Tetragonal BeFeCo2 from first principles

The starting structure is that of CoFe (Pm-3m), with 1/2 of the Fe replaced by Be in one ordered arrangement.

How was it computed?
The geometry is from PBEsol (VASP, 500 eV cutoff) under symmetry constraints. Values from the machine-learned potential PET-OMat-S follow a separate relaxation.

Computing times, on virtual CPUs of a shared server
Method | k-points | One run
PBEsol (VASP) | 10×10×14 | 2.7 min on 1 CPU
PET-OMat-S | n/a | under 1 s on 1 CPU
One run is the wall time to compute the 4-atom cell from scratch, at fixed geometry with those k-points, plus any analysis of its bands, orbitals and charges, which differs between methods.

The density of states is a broadened average over interpolated bands, and can be 20% or more from the value at the Fermi level itself. The Fermi velocity is from interpolated bands, which at times puts it 10 to 20% too low. Bulk BeFeCo2 was computed with parallel spins. At its relaxed geometry under PBEsol, one antiparallel start ends about 75 meV per magnetic atom higher, and no other order was tried.

What does the calculation predict?
Formation energy (eV/atom): PBEsol gives −0.135, PET-OMat-S gives −0.139
Spin moment per atom (μB): PBEsol gives 1.08
Volume per atom (Å³): PBEsol gives 9.76, PET-OMat-S gives 10.12
Bulk modulus (GPa): PET-OMat-S gives 169
Density of states at E_F (states/eV per atom): PBEsol gives 0.61
Mean Fermi velocity (10⁵ m/s): PBEsol gives 2.7

It has no band gap in PBEsol, and the states at the Fermi level are mainly Co d and Fe d.

What is known of its stability?
At 0 K, PET-OMat-S finds no imaginary vibration in a supercell of 64 atoms.

Where are the atoms?
The crystal is tetragonal (P4/mmm). Its primitive cell in POSCAR format:
BeFeCo2
1.0
3.7837 0 0
0 3.7837 0
0 0 2.7273
Be Fe Co
1 1 2
Direct
0.5 0.5 0
0 0 0
0.5 0 0.5
0 0.5 0.5